Relaxed structures: B5N3PAs

In B5N3PAs, every B atom was replaced by Al or Ga. Each began in the structure of B5N3PAs, and the atoms and the lattice relaxed within its symmetry.

Ga5N3PAs (Imm2), relaxed in HSE06:
{"group": "Imm2", "cell": {"a": 3.513, "b": 3.514, "c": 24.067}, "sites": [["As", "2a", 0, 0, 0.0386], ["Ga", "2b", 0, 0.5, 0.2251], ["Ga", "2b", 0, 0.5, 0.3897], ["Ga", "2b", 0, 0.5, 0.6033], ["Ga", "2b", 0, 0.5, 0.8086], ["Ga", "2b", 0, 0.5, 0.9733], ["N", "2a", 0, 0, 0.2678], ["N", "2a", 0, 0, 0.4305], ["N", "2a", 0, 0, 0.8492], ["P", "2a", 0, 0, 0.6639]]}
